Relaxed structures: Mo4As3P

Biaxial strain was applied to Mo4As3P in the (100) plane. Positive strain is tensile. Indices refer to the conventional cell of the ordered crystal (C2). On the tetragonal axes of the simpler crystal in which P and As aren't told apart, (100) is of the type {110}. The atoms and the rest of the lattice relaxed, so that the only stress is the imposed one.

Mo4As3P (C2), relaxed in LDA (Quantum ESPRESSO):
{"group": "C2", "cell": {"a": 4.635, "b": 11.347, "c": 4.635, "beta": 90.24}, "sites": [["As", "2a", 0, 0.0851, 0], ["As", "4c", 0.2456, 0.3327, 0.2451], ["Mo", "2a", 0, 0.5042, 0], ["Mo", "2b", 0, 0.003, 0.5], ["Mo", "4c", 0.2408, 0.7466, 0.2601], ["P", "2b", 0, 0.5813, 0.5]]}

Mo4As3P (C2), -1% biaxial strain in the (100) plane, relaxed in LDA (Quantum ESPRESSO):
{"group": "C2", "cell": {"a": 4.662, "b": 11.233, "c": 4.588, "beta": 90.21}, "sites": [["As", "2a", 0, 0.0849, 0], ["As", "4c", 0.2455, 0.3325, 0.2448], ["Mo", "2a", 0, 0.5044, 0], ["Mo", "2b", 0, 0.0029, 0.5], ["Mo", "4c", 0.2405, 0.7469, 0.2601], ["P", "2b", 0, 0.5811, 0.5]]}

Mo4As3P (C2), -0.5% biaxial strain in the (100) plane, relaxed in LDA (Quantum ESPRESSO):
{"group": "C2", "cell": {"a": 4.649, "b": 11.29, "c": 4.611, "beta": 90.23}, "sites": [["As", "2a", 0, 0.085, 0], ["As", "4c", 0.2455, 0.3326, 0.2449], ["Mo", "2a", 0, 0.5043, 0], ["Mo", "2b", 0, 0.0029, 0.5], ["Mo", "4c", 0.2407, 0.7468, 0.2601], ["P", "2b", 0, 0.5812, 0.5]]}

Mo4As3P (C2), +0.5% biaxial strain in the (100) plane, relaxed in LDA (Quantum ESPRESSO):
{"group": "C2", "cell": {"a": 4.622, "b": 11.403, "c": 4.658, "beta": 90.26}, "sites": [["As", "2a", 0, 0.0852, 0], ["As", "4c", 0.2456, 0.3328, 0.2452], ["Mo", "2a", 0, 0.504, 0], ["Mo", "2b", 0, 0.003, 0.5], ["Mo", "4c", 0.241, 0.7464, 0.2602], ["P", "2b", 0, 0.5814, 0.5]]}

Mo4As3P (C2), +1% biaxial strain in the (100) plane, relaxed in LDA (Quantum ESPRESSO):
{"group": "C2", "cell": {"a": 4.609, "b": 11.46, "c": 4.681, "beta": 90.28}, "sites": [["As", "2a", 0, 0.0853, 0], ["As", "4c", 0.2457, 0.3329, 0.2454], ["Mo", "2a", 0, 0.5038, 0], ["Mo", "2b", 0, 0.003, 0.5], ["Mo", "4c", 0.2411, 0.7462, 0.2602], ["P", "2b", 0, 0.5815, 0.5]]}

Mo4As3P (C2), +1% biaxial strain in the (100) plane, other dimensions held, relaxed in LDA (Quantum ESPRESSO):
{"group": "C2", "cell": {"a": 4.635, "b": 11.46, "c": 4.681, "beta": 90.25}, "sites": [["As", "2a", 0, 0.0852, 0], ["As", "4c", 0.2457, 0.3328, 0.2453], ["Mo", "2a", 0, 0.504, 0], ["Mo", "2b", 0, 0.0031, 0.5], ["Mo", "4c", 0.2409, 0.7463, 0.2602], ["P", "2b", 0, 0.5815, 0.5]]}
